Relaxed structures: Nb5Pt3

In Nb5Pt3, every Nb atom was replaced by Ti, Mo or Ta. Each began in the structure of Nb5Pt3, and the atoms and the lattice relaxed within its symmetry.

Nb5Pt3 (Cmmm), relaxed in PBEsol (our DFT code):
{"group": "Cmmm", "cell": {"a": 7.055, "b": 8.683, "c": 4.295}, "sites": [["Nb", "2a", 0, 0, 0], ["Nb", "4e", 0.25, 0.25, 0], ["Nb", "4j", 0, 0.2803, 0.5], ["Pt", "2b", 0, 0.5, 0], ["Pt", "4h", 0.2292, 0, 0.5]]}

Nb5Pt3 (Cmmm), relaxed in BEEF-vdW (VASP):
{"group": "Cmmm", "cell": {"a": 7.07, "b": 8.84, "c": 4.384}, "sites": [["Nb", "2a", 0, 0, 0], ["Nb", "4e", 0.25, 0.25, 0], ["Nb", "4j", 0, 0.2813, 0.5], ["Pt", "2b", 0, 0.5, 0], ["Pt", "4h", 0.2257, 0, 0.5]]}

Nb5Pt3 (Cmmm), relaxed in optB88-vdW (VASP):
{"group": "Cmmm", "cell": {"a": 7.155, "b": 8.802, "c": 4.363}, "sites": [["Nb", "2a", 0, 0, 0], ["Nb", "4e", 0.25, 0.25, 0], ["Nb", "4j", 0, 0.2812, 0.5], ["Pt", "2b", 0, 0.5, 0], ["Pt", "4h", 0.2278, 0, 0.5]]}

Nb5Pt3 (Cmmm), relaxed in r2SCAN+SOC (our DFT code):
{"group": "Cmmm", "cell": {"a": 7.031, "b": 8.787, "c": 4.348}, "sites": [["Nb", "2a", 0, 0, 0], ["Nb", "4e", 0.25, 0.25, 0], ["Nb", "4j", 0, 0.2825, 0.5], ["Pt", "2b", 0, 0.5, 0], ["Pt", "4h", 0.2259, 0, 0.5]]}

Nb5Pt3 (Cmmm), relaxed in HSE03 (our DFT code):
{"group": "Cmmm", "cell": {"a": 6.944, "b": 8.828, "c": 4.346}, "sites": [["Nb", "2a", 0, 0, 0], ["Nb", "4e", 0.25, 0.25, 0], ["Nb", "4j", 0, 0.2844, 0.5], ["Pt", "2b", 0, 0.5, 0], ["Pt", "4h", 0.2245, 0, 0.5]]}

Nb5Pt3 (Cmmm), relaxed in HSE06 (our DFT code):
{"group": "Cmmm", "cell": {"a": 6.889, "b": 8.864, "c": 4.354}, "sites": [["Nb", "2a", 0, 0, 0], ["Nb", "4e", 0.25, 0.25, 0], ["Nb", "4j", 0, 0.2853, 0.5], ["Pt", "2b", 0, 0.5, 0], ["Pt", "4h", 0.2227, 0, 0.5]]}

Ti5Pt3 (Cmmm), relaxed in BEEF-vdW (VASP):
{"group": "Cmmm", "cell": {"a": 7.962, "b": 8.218, "c": 3.93}, "sites": [["Pt", "2b", 0, 0.5, 0], ["Pt", "4j", 0, 0.2396, 0.5], ["Ti", "2a", 0, 0, 0], ["Ti", "4e", 0.25, 0.25, 0], ["Ti", "4h", 0.232, 0.5, 0.5]]}

Ti5Pt3 (Cmmm), relaxed in optB88-vdW (VASP):
{"group": "Cmmm", "cell": {"a": 7.924, "b": 8.19, "c": 3.921}, "sites": [["Pt", "2b", 0, 0.5, 0], ["Pt", "4j", 0, 0.2388, 0.5], ["Ti", "2a", 0, 0, 0], ["Ti", "4e", 0.25, 0.25, 0], ["Ti", "4h", 0.2312, 0.5, 0.5]]}

Ti5Pt3 (Cmmm), relaxed in r2SCAN+SOC (our DFT code):
{"group": "Cmmm", "cell": {"a": 7.823, "b": 8.185, "c": 3.931}, "sites": [["Pt", "2b", 0, 0.5, 0], ["Pt", "4j", 0, 0.2424, 0.5], ["Ti", "2a", 0, 0, 0], ["Ti", "4e", 0.25, 0.25, 0], ["Ti", "4h", 0.2323, 0.5, 0.5]]}

Ti5Pt3 (Cmmm), relaxed in HSE03 (our DFT code):
{"group": "Cmmm", "cell": {"a": 7.786, "b": 8.185, "c": 3.94}, "sites": [["Pt", "2b", 0, 0.5, 0], ["Pt", "4j", 0, 0.2443, 0.5], ["Ti", "2a", 0, 0, 0], ["Ti", "4e", 0.25, 0.25, 0], ["Ti", "4h", 0.2332, 0.5, 0.5]]}

Mo5Pt3 (Cmmm), relaxed in PBEsol (our DFT code):
{"group": "Cmmm", "cell": {"a": 7.766, "b": 7.977, "c": 3.877}, "sites": [["Mo", "2a", 0, 0, 0], ["Mo", "4e", 0.25, 0.25, 0], ["Mo", "4j", 0, 0.2488, 0.5], ["Pt", "2b", 0, 0.5, 0], ["Pt", "4h", 0.2467, 0.5, 0.5]]}

Mo5Pt3 (Cmmm), relaxed in BEEF-vdW (VASP):
{"group": "Cmmm", "cell": {"a": 7.871, "b": 8.097, "c": 3.926}, "sites": [["Mo", "2a", 0, 0, 0], ["Mo", "4e", 0.25, 0.25, 0], ["Mo", "4j", 0, 0.249, 0.5], ["Pt", "2b", 0, 0.5, 0], ["Pt", "4h", 0.2474, 0.5, 0.5]]}

Mo5Pt3 (Cmmm), relaxed in optB88-vdW (VASP):
{"group": "Cmmm", "cell": {"a": 7.856, "b": 8.074, "c": 3.92}, "sites": [["Mo", "2a", 0, 0, 0], ["Mo", "4e", 0.25, 0.25, 0], ["Mo", "4j", 0, 0.2489, 0.5], ["Pt", "2b", 0, 0.5, 0], ["Pt", "4h", 0.2475, 0.5, 0.5]]}

Mo5Pt3 (Cmmm), relaxed in r2SCAN+SOC (our DFT code):
{"group": "Cmmm", "cell": {"a": 7.816, "b": 8.029, "c": 3.891}, "sites": [["Mo", "2a", 0, 0, 0], ["Mo", "4e", 0.25, 0.25, 0], ["Mo", "4j", 0, 0.2489, 0.5], ["Pt", "2b", 0, 0.5, 0], ["Pt", "4h", 0.246, 0.5, 0.5]]}

Mo5Pt3 (Cmmm), relaxed in HSE03 (our DFT code):
{"group": "Cmmm", "cell": {"a": 7.8, "b": 8.012, "c": 3.861}, "sites": [["Mo", "2a", 0, 0, 0], ["Mo", "4e", 0.25, 0.25, 0], ["Mo", "4j", 0, 0.2485, 0.5], ["Pt", "2b", 0, 0.5, 0], ["Pt", "4h", 0.2452, 0.5, 0.5]]}

Mo5Pt3 (Cmmm), relaxed in HSE06 (our DFT code):
{"group": "Cmmm", "cell": {"a": 7.799, "b": 8.002, "c": 3.858}, "sites": [["Mo", "2a", 0, 0, 0], ["Mo", "4e", 0.25, 0.25, 0], ["Mo", "4j", 0, 0.2483, 0.5], ["Pt", "2b", 0, 0.5, 0], ["Pt", "4h", 0.2447, 0.5, 0.5]]}

Ta5Pt3 (Cmmm), relaxed in BEEF-vdW (VASP):
{"group": "Cmmm", "cell": {"a": 7.75, "b": 8.476, "c": 4.176}, "sites": [["Pt", "2b", 0, 0.5, 0], ["Pt", "4h", 0.2424, 0, 0.5], ["Ta", "2a", 0, 0, 0], ["Ta", "4e", 0.25, 0.25, 0], ["Ta", "4j", 0, 0.2698, 0.5]]}

Ta5Pt3 (Cmmm), relaxed in optB88-vdW (VASP):
{"group": "Cmmm", "cell": {"a": 7.68, "b": 8.483, "c": 4.183}, "sites": [["Pt", "2b", 0, 0.5, 0], ["Pt", "4h", 0.2411, 0, 0.5], ["Ta", "2a", 0, 0, 0], ["Ta", "4e", 0.25, 0.25, 0], ["Ta", "4j", 0, 0.2712, 0.5]]}

Ta5Pt3 (Cmmm), relaxed in r2SCAN+SOC (our DFT code):
{"group": "Cmmm", "cell": {"a": 7.756, "b": 8.395, "c": 4.106}, "sites": [["Pt", "2b", 0, 0.5, 0], ["Pt", "4h", 0.2435, 0, 0.5], ["Ta", "2a", 0, 0, 0], ["Ta", "4e", 0.25, 0.25, 0], ["Ta", "4j", 0, 0.2698, 0.5]]}

Ta5Pt3 (Cmmm), relaxed in HSE03 (our DFT code):
{"group": "Cmmm", "cell": {"a": 7.658, "b": 8.466, "c": 4.128}, "sites": [["Pt", "2b", 0, 0.5, 0], ["Pt", "4h", 0.2436, 0, 0.5], ["Ta", "2a", 0, 0, 0], ["Ta", "4e", 0.25, 0.25, 0], ["Ta", "4j", 0, 0.2718, 0.5]]}

Ta5Pt3 (Cmmm), relaxed in HSE06 (our DFT code):
{"group": "Cmmm", "cell": {"a": 7.682, "b": 8.458, "c": 4.113}, "sites": [["Pt", "2b", 0, 0.5, 0], ["Pt", "4h", 0.244, 0, 0.5], ["Ta", "2a", 0, 0, 0], ["Ta", "4e", 0.25, 0.25, 0], ["Ta", "4j", 0, 0.2716, 0.5]]}

Mo5Pt3 (Cmmm), held on the lattice of Nb5Pt3, relaxed in r2SCAN (our DFT code):
{"group": "Cmmm", "cell": {"a": 7.001, "b": 8.814, "c": 4.358}, "sites": [["Mo", "2a", 0, 0, 0], ["Mo", "4e", 0.25, 0.25, 0], ["Mo", "4j", 0, 0.2708, 0.5], ["Pt", "2b", 0, 0.5, 0], ["Pt", "4h", 0.2376, 0, 0.5]]}

Mo5Pt3 (Cmmm), held on the lattice of Nb5Pt3, relaxed in PBEsol (our DFT code):
{"group": "Cmmm", "cell": {"a": 7.041, "b": 8.691, "c": 4.3}, "sites": [["Mo", "2a", 0, 0, 0], ["Mo", "4e", 0.25, 0.25, 0], ["Mo", "4j", 0, 0.2654, 0.5], ["Pt", "2b", 0, 0.5, 0], ["Pt", "4h", 0.2424, 0, 0.5]]}

Mo5Pt3 (Cmmm), held on the lattice of Nb5Pt3, relaxed in BEEF-vdW (VASP):
{"group": "Cmmm", "cell": {"a": 7.072, "b": 8.84, "c": 4.384}, "sites": [["Mo", "2a", 0, 0, 0], ["Mo", "4e", 0.25, 0.25, 0], ["Mo", "4j", 0, 0.2677, 0.5], ["Pt", "2b", 0, 0.5, 0], ["Pt", "4h", 0.2384, 0, 0.5]]}

Mo5Pt3 (Cmmm), held on the lattice of Nb5Pt3, relaxed in optB88-vdW (VASP):
{"group": "Cmmm", "cell": {"a": 7.173, "b": 8.789, "c": 4.358}, "sites": [["Mo", "2a", 0, 0, 0], ["Mo", "4e", 0.25, 0.25, 0], ["Mo", "4j", 0, 0.2664, 0.5], ["Pt", "2b", 0, 0.5, 0], ["Pt", "4h", 0.2409, 0, 0.5]]}

Mo5Pt3 (Cmmm), held on the lattice of Nb5Pt3, relaxed in r2SCAN+SOC (our DFT code):
{"group": "Cmmm", "cell": {"a": 7.032, "b": 8.786, "c": 4.348}, "sites": [["Mo", "2a", 0, 0, 0], ["Mo", "4e", 0.25, 0.25, 0], ["Mo", "4j", 0, 0.2695, 0.5], ["Pt", "2b", 0, 0.5, 0], ["Pt", "4h", 0.2391, 0, 0.5]]}

Mo5Pt3 (Cmmm), held on the lattice of Nb5Pt3, relaxed in HSE03 (our DFT code):
{"group": "Cmmm", "cell": {"a": 6.943, "b": 8.829, "c": 4.345}, "sites": [["Mo", "2a", 0, 0, 0], ["Mo", "4e", 0.25, 0.25, 0], ["Mo", "4j", 0, 0.2732, 0.5], ["Pt", "2b", 0, 0.5, 0], ["Pt", "4h", 0.2352, 0, 0.5]]}

Mo5Pt3 (Cmmm), held on the lattice of Nb5Pt3, relaxed in HSE06 (our DFT code):
{"group": "Cmmm", "cell": {"a": 6.891, "b": 8.865, "c": 4.352}, "sites": [["Mo", "2a", 0, 0, 0], ["Mo", "4e", 0.25, 0.25, 0], ["Mo", "4j", 0, 0.2754, 0.5], ["Pt", "2b", 0, 0.5, 0], ["Pt", "4h", 0.2314, 0, 0.5]]}
